Relaxed structures: GeC7

Biaxial strain was applied to GeC7 in the (001) plane. Positive strain is tensile. The atoms and the rest of the lattice relaxed, so that the only stress is the imposed one.

GeC7 (P-43m), -1% biaxial strain in the (001) plane, relaxed in PBE (GPAW):
{"group": "P-42m", "cell": {"a": 3.831, "c": 3.886}, "sites": [["C", "1d", 0.5, 0.5, 0], ["C", "2f", 0, 0.5, 0.5], ["C", "4n", 0.2723, 0.2723, 0.2732], ["Ge", "1a", 0, 0, 0]]}

GeC7 (P-43m), -0.5% biaxial strain in the (001) plane, relaxed in PBE (GPAW):
{"group": "P-42m", "cell": {"a": 3.85, "c": 3.878}, "sites": [["C", "1d", 0.5, 0.5, 0], ["C", "2f", 0, 0.5, 0.5], ["C", "4n", 0.2723, 0.2723, 0.2728], ["Ge", "1a", 0, 0, 0]]}

GeC7 (P-43m), +0.5% biaxial strain in the (001) plane, relaxed in PBE (GPAW):
{"group": "P-42m", "cell": {"a": 3.889, "c": 3.861}, "sites": [["C", "1d", 0.5, 0.5, 0], ["C", "2f", 0, 0.5, 0.5], ["C", "4n", 0.2723, 0.2723, 0.2719], ["Ge", "1a", 0, 0, 0]]}

GeC7 (P-43m), +1% biaxial strain in the (001) plane, relaxed in PBE (GPAW):
{"group": "P-42m", "cell": {"a": 3.908, "c": 3.853}, "sites": [["C", "1d", 0.5, 0.5, 0], ["C", "2f", 0, 0.5, 0.5], ["C", "4n", 0.2724, 0.2724, 0.2714], ["Ge", "1a", 0, 0, 0]]}

GeC7 (P-43m), +1% biaxial strain in the (001) plane, other dimensions held, relaxed in PBE (GPAW):
{"group": "P-42m", "cell": {"a": 3.908, "c": 3.87}, "sites": [["C", "1d", 0.5, 0.5, 0], ["C", "2f", 0, 0.5, 0.5], ["C", "4n", 0.2722, 0.2722, 0.2715], ["Ge", "1a", 0, 0, 0]]}
